Relaxed structures: Sr2ZnMoO6

Hydrostatic pressure was applied to Sr2ZnMoO6. The atoms and the lattice relaxed at each pressure.

Sr2ZnMoO6 (Fm-3m), at 2.5 GPa, relaxed in PBE (VASP):
{"group": "Fm-3m", "cell": {"a": 7.971}, "sites": [["Mo", "4a", 0, 0, 0], ["O", "24e", 0, 0, 0.2405], ["Sr", "8c", 0.25, 0.25, 0.25], ["Zn", "4b", 0, 0, 0.5]]}

Sr2ZnMoO6 (Fm-3m), at 5 GPa, relaxed in PBE (VASP):
{"group": "Fm-3m", "cell": {"a": 7.927}, "sites": [["Mo", "4a", 0, 0, 0], ["O", "24e", 0, 0, 0.2411], ["Sr", "8c", 0.25, 0.25, 0.25], ["Zn", "4b", 0, 0, 0.5]]}

Sr2ZnMoO6 (Fm-3m), at 7.5 GPa, relaxed in PBE (VASP):
{"group": "Fm-3m", "cell": {"a": 7.886}, "sites": [["Mo", "4a", 0, 0, 0], ["O", "24e", 0, 0, 0.2416], ["Sr", "8c", 0.25, 0.25, 0.25], ["Zn", "4b", 0, 0, 0.5]]}
